Crystal record: Ru3NiAl4 (Cmmm)

This crystal was modelled from Ru3CoAl4 (Cmmm; itself made from RuAl by substitution) by replacing Co by Ni.

We optimised the atoms and lattice with plane-wave r2SCAN in VASP, keeping the symmetry. We then ran the hybrid HSE06 (VASP) on the result. For comparison we relaxed it with PBEsol (VASP) and the machine-learned potential PET-OMat-S.

Computing times, on virtual CPUs of a shared Intel Xeon server
Method | k-points | One run
r2SCAN (VASP) | 7×7×12 | not given
r2SCAN (GPAW) | 7×7×12 | 6.6 min on 8 CPUs
PBEsol (VASP) | 7×7×12 | not given
SCAN (VASP) | 7×7×12 | not given
r2SCAN-L (VASP) | 7×7×12 | not given
HSE06 (VASP) | 6×6×10 | not given
PET-OMat-S | n/a | under 1 s on 1 CPU
One run is the wall time to compute the 8-atom cell from scratch, at fixed geometry with those k-points, plus any analysis of its bands, orbitals and charges, which differs between methods. HSE06 (VASP) takes its exact exchange from every second k-point along each axis.

The properties listed below are for a state with no moment on Ni. HSE06 tends to make a metal's bands too wide and its moments too large, so a GGA is often nearer to measurement. The density of states is a broadened average over interpolated bands, and can be 20% or more from the value at the Fermi level itself.

The crystal is orthorhombic (Cmmm). Its primitive cell in JSON:
{"lattice_angstrom": [[2.9367, -5.8705, 0.0], [2.9367, 5.8705, 0.0], [0.0, 0.0, 3.0014]], "species": ["Al", "Al", "Al", "Al", "Ni", "Ru", "Ru", "Ru"], "fractional": [[0.8719, 0.6215, 0.0], [0.3785, 0.1281, 0.0], [0.6215, 0.8719, 0.0], [0.1281, 0.3785, 0.0], [0.0, 0.0, 0.5], [0.244, 0.756, 0.5], [0.756, 0.244, 0.5], [0.5, 0.5, 0.5]]}

Method | Formation energy (eV/atom) | Volume per atom (Å³) | Bulk modulus (GPa) | Density of states at E_F (states/eV per atom)
r2SCAN | −0.765 | 12.94 | n/a | 0.48
HSE06 | n/a | n/a | n/a | 0.27
PBEsol | −0.684 | 12.87 | n/a | 0.53
PET-OMat-S | −0.679 | 13.24 | 181 | n/a

It has no band gap in r2SCAN, and the states at the Fermi level are mainly Ru d. It has none in HSE06 either.

At 0 K, PET-OMat-S finds no imaginary vibration in a supercell of 16 atoms.